Cubic LuYFe4 from first principles

LuYFe4 was built from LuDyFe4 (F-43m; itself made from DyFe2 by substitution) by replacing Dy by Y.

PBEsol: plane-wave DFT (VASP), gave the structure
PET-OMat-S: machine-learned potential, relaxed for itself
r2SCAN+rVV10: meta-GGA DFT (VASP), at the PBEsol geometry

Computing times, on virtual CPUs of a shared server
Method | k-points | One run
PBEsol (VASP) | 9×9×9 | 61 s on 6 CPUs
r2SCAN+rVV10 (VASP) | 9×9×9 | 8.3 min on 4 CPUs
PET-OMat-S | n/a | under 1 s on 1 CPU
One run is the wall time to compute the 6-atom cell from scratch, at fixed geometry with those k-points, plus any analysis of its bands, orbitals and charges, which differs between methods.

The density of states is a broadened average over interpolated bands, and can be 20% or more from the value at the Fermi level itself. Bulk LuYFe4 was computed with parallel spins. At its relaxed geometry under PBEsol, one antiparallel start ends about 145 meV per magnetic atom higher, and no other order was tried.

The crystal is cubic (F-43m). Its primitive cell in extended XYZ format, in Å:
6
Lattice="-2.4985 -2.4985 3.5335 0 -4.9971 0 2.4985 -2.4985 3.5335" pbc="T T T"
Fe 0 -6.244 2.652
Fe 1.247 -4.997 4.415
Fe -1.247 -4.997 4.415
Fe 0 -3.75 2.652
Y 0 0 0
Lu 0 -7.496 5.3

Property | PBEsol | PET-OMat-S | r2SCAN+rVV10
Formation energy (eV/atom) | −0.126 | −0.103 | n/a
Spin moment per atom (μB) | 0.95 | n/a | 1.21
Volume per atom (Å³) | 14.71 | 15.40 | n/a
Bulk modulus (GPa) | n/a | 69 | n/a
Density of states at E_F (states/eV per atom) | 0.93 | n/a | 0.82

It has no band gap in PBEsol, and the states at the Fermi level are mainly Fe d.

At 0 K, PET-OMat-S finds no imaginary vibration in a supercell of 48 atoms.